Relaxed structures from a DFT study of interstitial As in LiNbO3 (R3c)

They can include metastable forms and reference structures, such as a clean host or a free molecule. Learned potentials proposed many of the starting structures, and made any amorphous part.

A periodic cell (AsLi16Nb16O48, charge -1), relaxed in r2SCAN:
81
Lattice="-5.1376 -8.8986 0 -10.2753 0 0 -5.1376 -2.9662 -9.2559" pbc="T T T"
Li -15.335 -11.811 -9.25
Li -7.69 -7.375 -9.227
Nb -17.886 -10.373 -8.609
Nb -15.414 -5.983 -8.564
Nb -10.254 -5.912 -8.503
Nb -12.747 -10.428 -8.426
O -6.628 -3.162 -7.991
O -9.353 -10.682 -7.862
O -12.1 -8.632 -7.814
O -14.533 -10.573 -7.69
O -14.449 -7.32 -7.651
O -6.806 -6.129 -7.69
O -14.636 -4.473 -7.695
O -11.846 -2.862 -7.653
O -17.309 -8.867 -7.591
O -9.269 -7.294 -7.622
O -11.921 -6.031 -7.632
O -9.555 -4.385 -7.64
Li -10.187 -8.939 -7.421
Li -7.68 -4.517 -7.001
Li -15.397 -8.895 -6.889
Li -12.823 -4.473 -6.87
Nb -5.056 -3.033 -6.422
Nb -12.817 -7.411 -6.244
Nb -7.685 -7.412 -6.186
Nb -10.319 -2.942 -6.242
As -12.098 -10.548 -5.877
O -10.34 -9.887 -5.754
O -13.501 -5.833 -5.393
O -8.413 -5.84 -5.366
O -16.066 -10.288 -5.323
O -13.933 -8.621 -5.286
O -16.272 -7.507 -5.311
O -6.1 -4.408 -5.325
O -11.265 -4.307 -5.337
O -13.739 -3.157 -5.314
O -8.668 -3.191 -5.304
O -11.219 -7.506 -5.236
O -8.463 -8.65 -5.084
Li -15.317 -5.917 -4.671
Li -10.272 -5.875 -4.583
Li -2.588 -1.52 -4.562
Li -8.143 -1.692 -4.069
Nb -7.6 -4.527 -3.969
Nb -10.284 -8.891 -3.929
Nb -15.462 -8.817 -3.868
Nb -12.863 -4.435 -3.926
O -12.169 -2.886 -3.063
O -11.955 -9.143 -2.998
O -6.845 -9.028 -2.989
O -9.605 -7.388 -3.001
O -14.702 -7.325 -2.975
O -6.729 -5.853 -2.964
O -11.868 -5.793 -3.032
O -9.359 -4.681 -3.044
O -4.269 -4.628 -3.036
O -7.101 -2.931 -3.001
O -4.196 -1.391 -3.034
O -9.393 -1.295 -2.901
Li -12.782 -7.445 -2.347
Li -10.315 -2.964 -2.293
Li -5.128 -2.974 -2.269
Li -7.738 -7.434 -2.175
Nb -10.207 -5.899 -1.643
Nb -5.113 -5.903 -1.576
Nb -2.576 -1.481 -1.591
Nb -7.67 -1.501 -1.516
O -11.153 -1.739 -0.801
O -13.505 -8.837 -0.748
O -8.373 -8.85 -0.711
O -11.275 -7.297 -0.744
O -6.098 -7.241 -0.663
O -13.73 -6.052 -0.659
O -8.618 -6.147 -0.684
O -10.968 -4.409 -0.723
O -5.796 -4.344 -0.726
O -8.666 -2.9 -0.707
O -3.556 -2.852 -0.7
O -5.99 -1.636 -0.677
Li -15.417 -8.93 -0.106
Li -7.675 -4.507 -0.005

A periodic cell (AsLi16Nb16O48, charge +1), relaxed in r2SCAN:
81
Lattice="-5.1376 -8.8986 0 -10.2753 0 0 -5.1376 -2.9662 -9.2559" pbc="T T T"
Li -7.748 -7.408 -9.244
Nb -17.879 -10.381 -8.634
Nb -12.856 -10.369 -8.553
Nb -15.434 -6.054 -8.597
Nb -10.265 -5.929 -8.482
O -14.528 -10.57 -7.657
O -9.377 -10.496 -7.682
O -12.136 -8.865 -7.653
O -14.42 -7.354 -7.657
O -9.274 -7.337 -7.689
O -14.621 -4.477 -7.712
O -9.576 -4.387 -7.652
O -11.867 -2.866 -7.658
O -6.676 -2.849 -7.712
O -17.284 -8.853 -7.65
O -11.936 -6.158 -7.636
O -6.803 -6.137 -7.645
Li -10.261 -8.85 -6.991
Li -7.672 -4.447 -7.006
Li -15.42 -8.925 -6.906
Li -12.748 -4.537 -6.91
Nb -4.945 -3.042 -6.582
Nb -7.718 -7.498 -6.262
Nb -12.88 -7.468 -6.229
Nb -10.287 -2.948 -6.235
O -6.037 -4.384 -5.531
O -8.773 -8.853 -5.371
O -8.49 -5.95 -5.429
O -13.489 -5.914 -5.368
O -11.259 -4.366 -5.372
O -13.742 -3.187 -5.354
O -8.612 -3.171 -5.375
O -16.124 -10.34 -5.334
O -13.891 -8.803 -5.335
O -11.186 -7.71 -5.348
O -16.346 -7.59 -5.344
O -5.951 -1.75 -5.121
Li -15.366 -5.991 -4.655
Li -10.354 -6.007 -4.676
Li -7.89 -1.472 -4.575
Li -2.601 -1.501 -4.622
Nb -7.841 -4.632 -4.057
Nb -15.461 -8.879 -3.894
Nb -10.267 -8.87 -3.885
Nb -12.765 -4.457 -3.929
As -5.845 -3.15 -3.94
O -11.84 -5.877 -3.05
O -11.944 -9.091 -2.986
O -6.875 -9.059 -3.029
O -14.759 -7.355 -3.031
O -9.563 -7.36 -3.018
O -6.721 -5.78 -3.037
O -4.126 -4.776 -3.034
O -9.49 -4.642 -2.976
O -12.156 -2.917 -3.01
O -7.441 -2.781 -2.98
O -4.146 -1.321 -2.963
O -9.397 -1.268 -2.918
Li -12.865 -7.421 -2.354
Li -7.689 -7.402 -2.262
Li -10.239 -2.943 -2.318
Li -4.924 -2.818 -1.857
Nb -10.243 -5.889 -1.66
Nb -5.123 -5.91 -1.605
Nb -2.527 -1.456 -1.588
Nb -7.719 -1.458 -1.524
O -5.777 -4.328 -0.762
O -13.584 -8.784 -0.701
O -8.379 -8.832 -0.704
O -11.266 -7.303 -0.711
O -6.152 -7.267 -0.742
O -13.739 -6.096 -0.704
O -8.604 -6.117 -0.706
O -11.013 -4.41 -0.689
O -8.706 -2.857 -0.673
O -3.519 -2.811 -0.665
O -11.149 -1.661 -0.688
O -6.017 -1.67 -0.678
Li -15.448 -8.862 -0.244
Li -7.662 -4.443 -0.036
Li -5.102 -0.015 -0.002

A periodic cell (AsLi16Nb16O48, charge +3), relaxed in r2SCAN:
81
Lattice="-5.1376 -8.8986 0 -10.2753 0 0 -5.1376 -2.9662 -9.2559" pbc="T T T"
Li -5.144 -3.016 -9.165
Li -10.274 -2.977 -8.827
Nb -15.435 -5.982 -8.554
Nb -17.968 -10.443 -8.525
Nb -12.862 -10.422 -8.526
Nb -10.275 -5.956 -8.487
O -9.365 -10.646 -7.671
O -17.278 -8.895 -7.68
O -12.161 -8.874 -7.704
O -14.442 -7.355 -7.673
O -9.296 -7.355 -7.728
O -6.856 -6.156 -7.696
O -11.981 -6.148 -7.739
O -14.753 -4.455 -7.657
O -6.73 -2.892 -7.678
O -14.527 -10.624 -7.599
O -9.602 -4.433 -7.635
O -11.842 -2.909 -7.633
Li -10.27 -8.983 -7.089
Li -15.421 -8.965 -7.001
Li -12.86 -4.491 -6.957
Li -7.71 -4.48 -6.952
Nb -12.912 -7.45 -6.291
Nb -7.683 -7.461 -6.291
Nb -5.15 -3.052 -6.236
Nb -10.28 -2.994 -6.155
O -10.996 -10.383 -5.39
O -13.84 -8.826 -5.357
O -8.701 -8.84 -5.444
O -16.31 -7.628 -5.351
O -11.178 -7.583 -5.428
O -8.425 -5.954 -5.369
O -13.531 -5.922 -5.379
O -16.15 -10.366 -5.308
O -11.273 -4.405 -5.333
O -6.162 -4.386 -5.339
O -13.778 -3.208 -5.313
O -8.619 -3.201 -5.312
Li -10.294 -5.988 -4.601
Li -15.392 -5.932 -4.65
Li -7.702 -1.568 -4.64
Li -2.639 -1.532 -4.644
Nb -10.319 -8.875 -4.167
Nb -15.426 -8.936 -3.99
Nb -7.759 -4.608 -3.95
Nb -12.776 -4.512 -3.952
O -4.235 -4.777 -3.056
O -9.3 -1.404 -3.055
O -4.092 -1.214 -3.053
O -11.885 -9.183 -3.045
O -6.787 -9.072 -3.006
O -14.697 -7.433 -3.026
O -9.677 -7.44 -3.029
O -11.879 -5.881 -3.012
O -6.723 -5.887 -3.031
O -9.427 -4.735 -3.04
O -12.214 -2.957 -3.022
O -7.129 -3.021 -3.011
Li -12.78 -7.502 -2.353
Li -7.769 -7.408 -2.334
Li -10.304 -3.071 -2.322
As -5.158 -3.073 -2.238
Li -10.264 -8.914 -1.654
Nb -7.854 -1.509 -1.653
Nb -2.506 -1.425 -1.652
Nb -5.089 -6.142 -1.639
Nb -10.295 -5.974 -1.59
O -5.774 -4.361 -0.908
O -3.647 -2.875 -0.859
O -6 -1.726 -0.858
O -13.546 -8.888 -0.718
O -8.512 -8.905 -0.703
O -11.223 -7.451 -0.733
O -6.151 -7.375 -0.71
O -13.736 -6.178 -0.702
O -8.616 -6.181 -0.725
O -10.989 -4.442 -0.724
O -8.732 -2.9 -0.728
O -11.176 -1.694 -0.708
Li -12.871 -4.489 -0.074
Li -7.7 -4.499 -0.091

A periodic cell (AsLi16Nb16O48, charge +5), relaxed in r2SCAN:
81
Lattice="-5.1376 -8.8986 0 -10.2753 0 0 -5.1376 -2.9662 -9.2559" pbc="T T T"
Li -5.137 -3.013 -9.151
Li -10.23 -2.967 -8.82
Nb -17.944 -10.446 -8.528
Nb -12.864 -10.408 -8.519
Nb -15.454 -6.003 -8.548
Nb -10.283 -5.965 -8.425
O -9.353 -10.661 -7.703
O -17.293 -8.891 -7.664
O -12.184 -8.863 -7.688
O -14.452 -7.366 -7.655
O -9.325 -7.375 -7.67
O -6.863 -6.188 -7.697
O -11.995 -6.121 -7.693
O -14.758 -4.468 -7.686
O -6.721 -2.889 -7.709
O -14.515 -10.625 -7.579
O -9.581 -4.441 -7.603
O -11.807 -2.892 -7.627
Li -10.298 -9.027 -7.128
Li -15.433 -8.971 -7.018
Li -7.664 -4.49 -6.976
Li -12.871 -4.439 -6.974
Nb -7.703 -7.51 -6.275
Nb -12.966 -7.416 -6.292
Nb -5.14 -3.055 -6.267
Nb -10.242 -2.977 -6.139
O -10.993 -10.367 -5.448
O -8.692 -8.866 -5.354
O -11.201 -7.578 -5.397
O -6.163 -4.395 -5.394
O -13.751 -3.219 -5.378
O -16.121 -10.357 -5.292
O -13.856 -8.806 -5.327
O -16.323 -7.652 -5.337
O -8.382 -5.954 -5.331
O -13.567 -5.924 -5.31
O -11.273 -4.373 -5.295
O -8.597 -3.169 -5.243
Li -5.175 -5.944 -4.679
Li -12.892 -1.576 -4.691
Li -7.683 -1.525 -4.692
Li -10.278 -5.958 -4.601
Nb -10.405 -8.861 -4.21
Nb -15.423 -8.912 -4
Nb -7.707 -4.62 -3.983
Nb -12.773 -4.464 -3.97
O -11.923 -9.18 -3.061
O -14.719 -7.354 -3.061
O -9.282 -1.421 -3.064
O -6.856 -9.107 -3.036
O -9.672 -7.539 -3.013
O -6.682 -5.875 -3.043
O -11.894 -5.832 -3.014
O -9.348 -4.745 -3.034
O -4.349 -4.408 -2.991
O -6.752 -3.025 -2.984
O -12.204 -2.933 -3.032
O -4.349 -1.59 -2.976
Li -12.796 -7.468 -2.359
Li -7.783 -7.406 -2.352
Li -10.297 -3.106 -2.339
As -5.134 -3.006 -2.14
Li -10.328 -8.945 -1.658
Nb -7.886 -1.513 -1.675
Nb -2.474 -1.411 -1.665
Nb -5.103 -6.122 -1.631
Nb -10.284 -5.987 -1.591
O -5.761 -4.309 -0.901
O -3.715 -2.898 -0.896
O -5.956 -1.788 -0.905
O -8.73 -2.916 -0.759
O -13.512 -8.923 -0.707
O -8.517 -8.924 -0.726
O -11.221 -7.451 -0.739
O -6.131 -7.343 -0.702
O -13.73 -6.184 -0.733
O -8.606 -6.196 -0.737
O -10.973 -4.453 -0.736
O -11.201 -1.705 -0.698
Li -12.873 -4.498 -0.095
Li -7.708 -4.504 -0.108

A periodic cell (AsLi16Nb16O48, atomic moments summing to 0.9 μB), relaxed in r2SCAN:
81
Lattice="-5.1376 -8.8986 0 -10.2753 0 0 -5.1376 -2.9662 -9.2559" pbc="T T T"
Li -12.837 -7.47 -9.248
Li -17.945 -7.384 -9.232
Li -10.26 -2.972 -9.222
Nb -12.689 -10.674 -8.615
Nb -17.939 -10.331 -8.564
Nb -15.386 -5.972 -8.579
Nb -10.216 -5.935 -8.569
O -6.506 -3.326 -8.115
O -9.366 -10.554 -7.74
O -14.362 -7.319 -7.704
O -9.243 -7.289 -7.655
O -6.76 -6.14 -7.665
O -14.539 -4.478 -7.708
O -11.831 -2.826 -7.675
O -14.43 -10.6 -7.567
O -17.254 -8.844 -7.609
O -11.927 -6.109 -7.631
O -9.591 -4.403 -7.627
O -12.097 -8.927 -7.433
Li -7.698 -4.543 -6.976
Li -15.325 -8.897 -6.945
Li -10.077 -8.869 -6.945
Li -12.759 -4.398 -6.906
Nb -5.092 -3.097 -6.473
Nb -10.303 -2.919 -6.256
Nb -7.688 -7.391 -6.202
Nb -12.821 -7.255 -6.225
As -12.319 -10.22 -6.121
O -10.619 -10.234 -5.433
O -11.291 -4.323 -5.35
O -6.191 -4.233 -5.402
O -13.74 -3.18 -5.406
O -16.099 -10.284 -5.318
O -8.652 -8.724 -5.296
O -14.027 -8.495 -5.309
O -11.203 -7.558 -5.256
O -13.601 -5.8 -5.321
O -8.4 -5.841 -5.348
O -16.357 -7.471 -5.245
O -8.709 -3.189 -5.229
Li -2.615 -1.524 -4.681
Li -10.289 -5.879 -4.586
Li -5.154 -5.856 -4.571
Li -8.079 -1.702 -4.122
Nb -12.841 -4.443 -3.952
Nb -10.25 -8.86 -3.856
Nb -15.435 -8.828 -3.907
Nb -7.712 -4.475 -3.907
O -12.173 -2.869 -3.09
O -11.945 -9.118 -3.038
O -6.844 -9.021 -2.978
O -9.537 -7.336 -3.005
O -11.848 -5.781 -3.026
O -6.688 -5.79 -3.014
O -9.37 -4.648 -2.991
O -4.252 -4.58 -3.007
O -7.058 -2.89 -3.032
O -4.161 -1.37 -3.023
O -14.734 -7.332 -2.942
O -9.341 -1.289 -2.936
Li -12.816 -7.415 -2.328
Li -7.676 -7.382 -2.284
Li -10.29 -2.965 -2.338
Li -5.152 -2.949 -2.34
Nb -2.521 -1.522 -1.671
Nb -10.213 -5.953 -1.562
Nb -5.066 -5.872 -1.604
Nb -7.682 -1.488 -1.532
O -11.103 -1.804 -0.861
O -8.423 -8.912 -0.725
O -13.5 -8.827 -0.721
O -11.25 -7.323 -0.722
O -6.075 -7.223 -0.656
O -8.579 -6.183 -0.657
O -13.673 -6.061 -0.702
O -10.933 -4.428 -0.693
O -5.84 -4.368 -0.677
O -8.638 -2.9 -0.725
O -3.551 -2.85 -0.702
O -6.001 -1.636 -0.688
Li -15.379 -8.951 -0.249

A periodic cell (AsLi16Nb16O48, charge +2, atomic moments summing to 0.9 μB), relaxed in r2SCAN:
81
Lattice="-5.1376 -8.8986 0 -10.2753 0 0 -5.1376 -2.9662 -9.2559" pbc="T T T"
Li -5.145 -3.003 -9.174
Li -10.248 -2.977 -8.834
Nb -12.862 -10.456 -8.566
Nb -15.438 -5.976 -8.558
Nb -17.962 -10.446 -8.527
Nb -10.275 -5.966 -8.492
O -9.361 -10.651 -7.669
O -17.273 -8.902 -7.673
O -12.19 -8.88 -7.682
O -9.299 -7.367 -7.719
O -14.451 -7.349 -7.67
O -6.863 -6.159 -7.705
O -11.992 -6.127 -7.738
O -14.753 -4.458 -7.654
O -6.723 -2.903 -7.677
O -14.532 -10.6 -7.597
O -9.601 -4.443 -7.625
O -11.838 -2.916 -7.64
Li -10.289 -8.992 -7.113
Li -15.411 -8.949 -7.013
Li -12.863 -4.486 -6.948
Li -7.702 -4.484 -6.949
Nb -12.885 -7.464 -6.32
Nb -7.691 -7.459 -6.289
Nb -5.158 -3.051 -6.233
Nb -10.25 -2.985 -6.185
O -11.001 -10.382 -5.392
O -8.694 -8.85 -5.44
O -16.31 -7.614 -5.363
O -11.161 -7.573 -5.433
O -8.427 -5.959 -5.372
O -13.527 -5.918 -5.373
O -16.157 -10.373 -5.301
O -13.828 -8.797 -5.339
O -11.262 -4.358 -5.285
O -6.158 -4.397 -5.34
O -13.786 -3.209 -5.32
O -8.594 -3.203 -5.328
Li -15.396 -5.949 -4.651
Li -10.286 -5.966 -4.598
Li -7.699 -1.556 -4.634
Li -2.634 -1.558 -4.639
Nb -10.31 -8.87 -4.162
Nb -15.426 -8.956 -4.037
Nb -12.778 -4.55 -3.982
Nb -7.752 -4.594 -3.945
O -9.302 -1.412 -3.052
O -4.103 -1.211 -3.057
O -11.881 -9.182 -3.048
O -6.799 -9.052 -3
O -14.706 -7.451 -2.978
O -9.668 -7.441 -3.026
O -11.877 -5.898 -3.01
O -6.724 -5.883 -3.03
O -4.241 -4.769 -3.029
O -9.431 -4.743 -3.048
O -12.257 -2.961 -3.003
O -7.159 -3.016 -3.019
Li -12.793 -7.512 -2.349
Li -7.767 -7.414 -2.319
Li -10.329 -3.075 -2.348
As -5.123 -3.074 -2.192
Li -10.289 -8.946 -1.651
Nb -5.058 -6.149 -1.667
Nb -7.869 -1.518 -1.661
Nb -2.463 -1.413 -1.707
Nb -10.298 -5.975 -1.592
O -5.781 -4.35 -0.884
O -6.007 -1.715 -0.856
O -3.684 -2.864 -0.846
O -13.541 -8.891 -0.715
O -8.514 -8.89 -0.695
O -11.218 -7.454 -0.73
O -6.154 -7.334 -0.678
O -13.718 -6.176 -0.693
O -8.623 -6.163 -0.728
O -10.997 -4.444 -0.728
O -8.731 -2.914 -0.722
O -11.16 -1.696 -0.71
Li -12.884 -4.471 -0.083
Li -7.69 -4.508 -0.089

A periodic cell (AsLi16Nb16O48, charge +4, atomic moments summing to 0.9 μB), relaxed in r2SCAN:
81
Lattice="-5.1376 -8.8986 0 -10.2753 0 0 -5.1376 -2.9662 -9.2559" pbc="T T T"
Li -5.137 -3.012 -9.158
Li -10.244 -2.968 -8.822
Nb -15.447 -5.993 -8.552
Nb -17.957 -10.445 -8.531
Nb -12.858 -10.416 -8.525
Nb -10.284 -5.966 -8.451
O -9.36 -10.655 -7.69
O -17.29 -8.892 -7.673
O -12.174 -8.87 -7.693
O -14.449 -7.365 -7.663
O -9.312 -7.367 -7.69
O -6.858 -6.176 -7.698
O -11.992 -6.131 -7.707
O -14.752 -4.465 -7.675
O -6.723 -2.895 -7.697
O -14.517 -10.625 -7.592
O -9.592 -4.439 -7.619
O -11.82 -2.896 -7.634
Li -10.286 -9.008 -7.112
Li -15.429 -8.968 -7.015
Li -12.865 -4.458 -6.963
Li -7.683 -4.487 -6.964
Nb -7.697 -7.487 -6.278
Nb -12.947 -7.433 -6.293
Nb -5.142 -3.056 -6.257
Nb -10.261 -2.985 -6.148
O -10.992 -10.378 -5.423
O -8.694 -8.856 -5.385
O -11.191 -7.584 -5.412
O -8.399 -5.953 -5.351
O -6.161 -4.393 -5.374
O -13.761 -3.218 -5.352
O -16.135 -10.361 -5.3
O -13.851 -8.816 -5.338
O -16.316 -7.641 -5.346
O -13.55 -5.929 -5.336
O -11.272 -4.388 -5.318
O -8.608 -3.182 -5.277
Li -5.153 -5.939 -4.656
Li -2.631 -1.565 -4.663
Li -7.689 -1.544 -4.666
Li -10.28 -5.969 -4.607
Nb -10.373 -8.863 -4.194
Nb -15.426 -8.918 -3.991
Nb -7.726 -4.603 -3.968
Nb -12.773 -4.489 -3.96
O -11.911 -9.175 -3.057
O -9.297 -1.412 -3.058
O -6.839 -9.093 -3.031
O -9.668 -7.504 -3.019
O -14.718 -7.387 -3.048
O -11.881 -5.856 -3.016
O -6.698 -5.876 -3.039
O -9.378 -4.744 -3.039
O -4.291 -4.573 -3.022
O -6.926 -3.008 -3.014
O -12.205 -2.942 -3.029
O -4.251 -1.441 -3.007
Li -12.798 -7.481 -2.355
Li -7.774 -7.405 -2.343
Li -10.302 -3.094 -2.333
As -5.128 -3.006 -2.184
Li -10.311 -8.938 -1.655
Nb -7.874 -1.516 -1.665
Nb -2.482 -1.414 -1.657
Nb -5.103 -6.114 -1.625
Nb -10.287 -5.983 -1.591
O -5.77 -4.348 -0.874
O -3.675 -2.884 -0.874
O -5.98 -1.75 -0.879
O -13.525 -8.908 -0.713
O -8.514 -8.913 -0.72
O -11.219 -7.449 -0.737
O -6.139 -7.361 -0.709
O -13.728 -6.184 -0.727
O -8.608 -6.189 -0.733
O -10.979 -4.449 -0.733
O -8.731 -2.917 -0.749
O -11.184 -1.698 -0.702
Li -12.874 -4.494 -0.084
Li -7.705 -4.505 -0.093

A periodic cell (AsLi16Nb16O48, charge +2, atomic moments summing to 0.9 μB), relaxed in r2SCAN:
81
Lattice="-5.1376 -8.8986 0 -10.2753 0 0 -5.1376 -2.9662 -9.2559" pbc="T T T"
Nb -17.971 -10.352 -8.644
Nb -15.478 -5.997 -8.647
Nb -12.915 -10.315 -8.55
Nb -10.307 -5.91 -8.496
O -14.577 -10.538 -7.663
O -9.434 -10.534 -7.727
O -17.339 -8.843 -7.654
O -14.46 -7.272 -7.709
O -9.357 -7.302 -7.651
O -12.019 -6.062 -7.667
O -6.867 -6.082 -7.673
O -14.727 -4.433 -7.706
O -9.647 -4.36 -7.679
O -11.921 -2.838 -7.692
O -6.782 -2.825 -7.692
O -12.215 -8.82 -7.634
Li -10.325 -8.9 -6.975
Li -7.773 -4.391 -6.991
Li -15.415 -8.88 -6.935
Li -12.861 -4.439 -6.92
Nb -5.095 -3.031 -6.539
Nb -7.682 -7.398 -6.362
Nb -12.884 -7.313 -6.254
Nb -10.392 -2.922 -6.269
O -16.129 -10.28 -5.354
O -8.741 -8.784 -5.353
O -14.005 -8.569 -5.373
O -13.587 -5.801 -5.354
O -11.38 -4.294 -5.368
O -8.735 -3.282 -5.397
O -10.931 -10.37 -5.286
O -11.239 -7.602 -5.324
O -16.385 -7.529 -5.323
O -8.488 -5.919 -5.346
O -6.179 -4.224 -5.35
O -13.859 -3.125 -5.33
Li -10.389 -5.891 -4.665
Li -5.168 -5.864 -4.669
Li -12.846 -1.509 -4.674
As -7.55 -1.468 -4.537
Nb -7.802 -4.611 -4.065
Nb -10.105 -8.83 -3.992
Li -5.165 -3 -4.006
Nb -15.509 -8.793 -3.92
Nb -12.876 -4.418 -3.915
O -12.018 -9.149 -3.209
O -7.067 -2.782 -3.219
O -11.91 -5.8 -3.05
O -12.204 -2.869 -3.051
O -9.312 -1.29 -3.074
O -6.904 -9.038 -3.044
O -14.784 -7.291 -3.029
O -9.601 -7.336 -2.998
O -6.748 -5.784 -3.03
O -9.443 -4.618 -3.031
O -4.332 -4.496 -3.046
O -4.248 -1.421 -3.024
Li -12.879 -7.42 -2.424
Li -10.304 -2.927 -2.426
Li -7.717 -7.383 -2.237
Li -5.123 -2.909 -1.92
Nb -10.298 -5.877 -1.65
Nb -5.191 -5.871 -1.605
Nb -7.757 -1.472 -1.565
Nb -2.605 -1.451 -1.602
O -13.587 -8.816 -0.776
O -8.737 -2.863 -0.78
O -8.427 -8.811 -0.741
O -11.32 -7.266 -0.739
O -6.188 -7.228 -0.731
O -13.787 -6.065 -0.739
O -8.65 -6.085 -0.714
O -11.057 -4.368 -0.736
O -5.871 -4.32 -0.728
O -3.609 -2.803 -0.686
O -11.199 -1.624 -0.748
O -6.079 -1.635 -0.729
Li -5.204 -8.834 -0.186
Li -2.649 -4.421 -0.082
Li -10.293 -8.874 -0.027
Li -7.733 -4.431 -0.009

A periodic cell (AsLi16Nb16O48, charge -1), relaxed in r2SCAN:
81
Lattice="-5.1376 -8.8986 0 -10.2753 0 0 -5.1376 -2.9662 -9.2559" pbc="T T T"
Li -10.244 -2.974 -9.235
Nb -18.037 -10.387 -8.576
Nb -10.254 -5.936 -8.594
Nb -15.452 -5.841 -8.604
Nb -12.738 -10.263 -8.514
Li -15.455 -8.755 -8.08
O -11.972 -8.64 -7.913
O -14.366 -7.159 -7.783
O -14.638 -10.503 -7.694
O -9.415 -10.529 -7.664
O -17.304 -8.848 -7.704
O -9.243 -7.267 -7.687
O -6.81 -6.085 -7.653
O -11.92 -6.011 -7.683
O -9.613 -4.36 -7.72
O -14.76 -4.318 -7.704
O -11.93 -2.874 -7.664
O -6.754 -2.82 -7.639
Li -10.246 -8.815 -6.959
Li -12.927 -4.469 -6.953
Li -7.785 -4.41 -6.926
Nb -7.664 -7.434 -6.25
Nb -12.831 -7.301 -6.293
Nb -10.423 -3.051 -6.227
Nb -5.155 -2.971 -6.231
As -13.838 -9.552 -6.069
O -13.628 -5.737 -5.482
O -8.656 -8.81 -5.382
O -11.073 -7.605 -5.447
O -11.321 -4.463 -5.366
O -8.715 -3.332 -5.378
O -10.946 -10.33 -5.329
O -16.291 -7.566 -5.335
O -8.394 -5.945 -5.331
O -6.166 -4.313 -5.339
O -13.769 -3.117 -5.332
O -16.301 -10.544 -5.218
Li -10.276 -5.972 -4.685
O -13.457 -8.18 -4.577
Li -5.151 -5.909 -4.639
Li -2.645 -1.487 -4.539
Li -7.455 -1.627 -4.312
Nb -15.355 -8.947 -4.077
Nb -10.244 -8.855 -3.987
Nb -12.885 -4.47 -3.946
Nb -7.77 -4.479 -3.914
O -6.812 -9.141 -3.058
O -9.571 -7.337 -3.051
O -11.933 -5.881 -3.063
O -4.309 -4.668 -3.077
O -4.12 -1.349 -3.074
O -11.823 -9.163 -2.981
O -6.826 -5.811 -2.984
O -9.462 -4.614 -3.038
O -12.194 -3.002 -3.009
O -7.043 -2.947 -3.03
O -9.244 -1.36 -3.042
O -14.973 -7.379 -2.89
Li -12.972 -7.534 -2.741
Li -10.299 -2.911 -2.353
Li -7.647 -7.472 -2.32
Li -5.131 -2.965 -2.293
Nb -10.332 -5.952 -1.664
Nb -2.587 -1.393 -1.658
Nb -5.141 -5.925 -1.634
Nb -7.712 -1.472 -1.58
O -5.829 -4.326 -0.784
O -8.714 -2.846 -0.763
O -3.564 -2.815 -0.766
O -11.154 -1.657 -0.779
O -13.567 -8.826 -0.737
O -8.373 -8.808 -0.696
O -11.267 -7.288 -0.683
O -6.2 -7.279 -0.696
O -13.783 -6.081 -0.683
O -10.986 -4.452 -0.659
O -6.033 -1.628 -0.727
O -8.724 -6.096 -0.635
Li -5.179 -8.878 -0.087
Li -7.696 -4.393 -0.032
Li -2.62 -4.415 -0.014

A periodic cell (AsLi16Nb16O48, charge -1), relaxed in r2SCAN:
81
Lattice="-5.1376 -8.8986 0 -10.2753 0 0 -5.1376 -2.9662 -9.2559" pbc="T T T"
Li -12.772 -7.415 -9.217
Li -10.31 -3.036 -9.246
Nb -15.197 -5.96 -8.679
Nb -17.968 -10.369 -8.556
Nb -12.826 -10.314 -8.638
Nb -10.169 -6.079 -8.622
O -6.623 -6.404 -7.822
As -8.043 -4.945 -7.825
O -6.5 -2.659 -7.797
O -17.277 -8.897 -7.66
O -12.141 -8.846 -7.665
O -9.377 -7.599 -7.706
O -14.347 -7.348 -7.722
O -9.935 -4.267 -7.7
O -9.341 -10.56 -7.633
O -11.884 -6.191 -7.648
O -14.686 -4.445 -7.643
O -11.946 -2.842 -7.599
O -14.36 -10.655 -7.538
Li -12.755 -4.562 -6.955
Li -10.327 -9.024 -6.909
Li -15.437 -8.821 -6.857
Li -7.603 -3.079 -6.412
Nb -7.817 -7.291 -6.346
Nb -5.023 -2.975 -6.263
Nb -12.814 -7.416 -6.241
Nb -10.407 -2.963 -6.187
O -10.986 -10.38 -5.367
O -16.206 -10.294 -5.358
O -13.881 -8.767 -5.386
O -8.736 -8.781 -5.351
O -16.405 -7.586 -5.368
O -13.542 -5.87 -5.39
O -6.227 -4.232 -5.416
O -11.199 -7.619 -5.287
O -11.301 -4.387 -5.307
O -13.696 -3.129 -5.3
O -8.788 -3.106 -5.151
O -8.491 -5.992 -5.12
Li -15.441 -5.957 -4.684
Li -12.9 -10.257 -4.485
Li -10.337 -5.974 -4.549
Li -2.574 -1.465 -4.498
Nb -10.17 -8.94 -3.966
Nb -15.497 -8.891 -3.94
Nb -12.848 -4.481 -3.889
Nb -7.742 -4.504 -3.897
O -11.937 -9.126 -3.056
O -14.734 -7.368 -3.087
O -6.709 -5.847 -3.054
O -4.302 -4.688 -3.135
O -9.287 -1.321 -3.059
O -6.814 -9.161 -2.963
O -9.591 -7.405 -3.009
O -11.869 -5.872 -3.013
O -9.411 -4.648 -2.997
O -12.171 -2.973 -2.991
O -7.028 -2.947 -3.043
O -4.121 -1.379 -2.994
Li -12.866 -7.478 -2.358
Li -5.139 -3.008 -2.38
Li -10.265 -2.942 -2.379
Li -7.688 -7.497 -2.338
Nb -5.121 -5.961 -1.657
Nb -7.631 -1.452 -1.67
Nb -10.274 -5.984 -1.619
Nb -2.613 -1.595 -1.413
O -3.676 -3.165 -1.018
O -6.132 -7.332 -0.828
O -13.712 -6.17 -0.786
O -10.925 -4.441 -0.774
O -8.627 -2.914 -0.789
O -11.084 -1.719 -0.774
O -6.007 -1.736 -0.752
O -13.525 -8.889 -0.726
O -8.449 -8.837 -0.733
O -11.229 -7.355 -0.693
O -8.572 -6.094 -0.734
O -5.862 -4.481 -0.74
Li -15.425 -8.892 -0.064
Li -12.757 -4.586 -0.113
